Relaxed structures: LaFeTe3

In LaFeTe3, every La atom was replaced by Sc, Y, Lu or Bi. Each began in the structure of LaFeTe3, and the atoms and the lattice relaxed within its symmetry.

LaFeTe3 (Pm-3m), spin-polarized, unstable to distortion according to a learned potential, relaxed in PBE (GPAW):
{"group": "Pm-3m", "cell": {"a": 5.21}, "sites": [["Fe", "1b", 0.5, 0.5, 0.5], ["La", "1a", 0, 0, 0], ["Te", "3c", 0, 0.5, 0.5]]}

LaFeTe3 (Pm-3m), spin-polarized, unstable to distortion according to a learned potential, relaxed in r2SCAN+rVV10 (VASP):
{"group": "Pm-3m", "cell": {"a": 5.228}, "sites": [["Fe", "1b", 0.5, 0.5, 0.5], ["La", "1a", 0, 0, 0], ["Te", "3c", 0, 0.5, 0.5]]}

ScFeTe3 (Pm-3m), spin-polarized, unstable to distortion according to a learned potential, relaxed in LDA (VASP) (doubtful):
{"group": "Pm-3m", "cell": {"a": 4.953}, "sites": [["Fe", "1b", 0.5, 0.5, 0.5], ["Sc", "1a", 0, 0, 0], ["Te", "3c", 0, 0.5, 0.5]]}

YFeTe3 (Pm-3m), spin-polarized, unstable to distortion according to a learned potential, relaxed in LDA (VASP) (doubtful):
{"group": "Pm-3m", "cell": {"a": 4.995}, "sites": [["Fe", "1b", 0.5, 0.5, 0.5], ["Te", "3c", 0, 0.5, 0.5], ["Y", "1a", 0, 0, 0]]}

LuFeTe3 (Pm-3m), spin-polarized, unstable to distortion according to a learned potential, relaxed in LDA (VASP) (doubtful):
{"group": "Pm-3m", "cell": {"a": 4.983}, "sites": [["Fe", "1b", 0.5, 0.5, 0.5], ["Lu", "1a", 0, 0, 0], ["Te", "3c", 0, 0.5, 0.5]]}

BiFeTe3 (Pm-3m), spin-polarized, unstable to distortion according to a learned potential, relaxed in LDA (VASP) (doubtful):
{"group": "Pm-3m", "cell": {"a": 4.997}, "sites": [["Bi", "1a", 0, 0, 0], ["Fe", "1b", 0.5, 0.5, 0.5], ["Te", "3c", 0, 0.5, 0.5]]}

BiFeTe3 (Pm-3m), spin-polarized, unstable to distortion according to a learned potential, relaxed in r2SCAN+rVV10 (VASP):
{"group": "Pm-3m", "cell": {"a": 5.159}, "sites": [["Bi", "1a", 0, 0, 0], ["Fe", "1b", 0.5, 0.5, 0.5], ["Te", "3c", 0, 0.5, 0.5]]}

LuFeTe3 (Pm-3m), held on the lattice of LaFeTe3, spin-polarized, relaxed in PBE (GPAW):
{"group": "Pm-3m", "cell": {"a": 5.21}, "sites": [["Fe", "1b", 0.5, 0.5, 0.5], ["Lu", "1a", 0, 0, 0], ["Te", "3c", 0, 0.5, 0.5]]}

LuFeTe3 (Pm-3m), held on the lattice of LaFeTe3, spin-polarized, relaxed in LDA (VASP) (doubtful):
{"group": "Pm-3m", "cell": {"a": 5.046}, "sites": [["Fe", "1b", 0.5, 0.5, 0.5], ["Lu", "1a", 0, 0, 0], ["Te", "3c", 0, 0.5, 0.5]]}
